Relaxed structures: Ga7P3As4

In Ga7P3As4, every Ga atom was replaced by Al or In. Each began in the structure of Ga7P3As4, and the atoms and the lattice relaxed within its symmetry.

Al7P3As4 (R3m), relaxed in PBEsol (doubtful: two programs disagree under PBEsol):
{"group": "R3m", "cell": {"a": 3.95, "c": 67.743}, "sites": [["Al", "3a", 0, 0, 0], ["Al", "3a", 0, 0, 0.1436], ["Al", "3a", 0, 0, 0.2846], ["Al", "3a", 0, 0, 0.4309], ["Al", "3a", 0, 0, 0.5691], ["Al", "3a", 0, 0, 0.7155], ["Al", "3a", 0, 0, 0.8564], ["As", "3a", 0, 0, 0.0362], ["As", "3a", 0, 0, 0.3208], ["As", "3a", 0, 0, 0.6053], ["As", "3a", 0, 0, 0.7517], ["P", "3a", 0, 0, 0.1786], ["P", "3a", 0, 0, 0.4659], ["P", "3a", 0, 0, 0.8914]]}

In7P3As4 (R3m), relaxed in PBEsol:
{"group": "R3m", "cell": {"a": 4.241, "c": 72.721}, "sites": [["As", "3a", 0, 0, 0.0362], ["As", "3a", 0, 0, 0.3208], ["As", "3a", 0, 0, 0.6054], ["As", "3a", 0, 0, 0.7516], ["In", "3a", 0, 0, 0], ["In", "3a", 0, 0, 0.1436], ["In", "3a", 0, 0, 0.2846], ["In", "3a", 0, 0, 0.4308], ["In", "3a", 0, 0, 0.5692], ["In", "3a", 0, 0, 0.7154], ["In", "3a", 0, 0, 0.8564], ["P", "3a", 0, 0, 0.1787], ["P", "3a", 0, 0, 0.4659], ["P", "3a", 0, 0, 0.8915]]}

Al7P3As4 (R3m), held on the lattice of Ga7P3As4, relaxed in r2SCAN:
{"group": "R3m", "cell": {"a": 3.941, "c": 67.598}, "sites": [["Al", "3a", 0, 0, 0], ["Al", "3a", 0, 0, 0.1436], ["Al", "3a", 0, 0, 0.2846], ["Al", "3a", 0, 0, 0.4308], ["Al", "3a", 0, 0, 0.5692], ["Al", "3a", 0, 0, 0.7154], ["Al", "3a", 0, 0, 0.8564], ["As", "3a", 0, 0, 0.0362], ["As", "3a", 0, 0, 0.3208], ["As", "3a", 0, 0, 0.6055], ["As", "3a", 0, 0, 0.7516], ["P", "3a", 0, 0, 0.1786], ["P", "3a", 0, 0, 0.4658], ["P", "3a", 0, 0, 0.8915]]}

Al7P3As4 (R3m), held on the lattice of Ga7P3As4, relaxed in PBEsol:
{"group": "R3m", "cell": {"a": 3.934, "c": 67.476}, "sites": [["Al", "3a", 0, 0, 0], ["Al", "3a", 0, 0, 0.1436], ["Al", "3a", 0, 0, 0.2846], ["Al", "3a", 0, 0, 0.4309], ["Al", "3a", 0, 0, 0.5691], ["Al", "3a", 0, 0, 0.7155], ["Al", "3a", 0, 0, 0.8564], ["As", "3a", 0, 0, 0.0362], ["As", "3a", 0, 0, 0.3208], ["As", "3a", 0, 0, 0.6053], ["As", "3a", 0, 0, 0.7516], ["P", "3a", 0, 0, 0.1787], ["P", "3a", 0, 0, 0.4659], ["P", "3a", 0, 0, 0.8914]]}
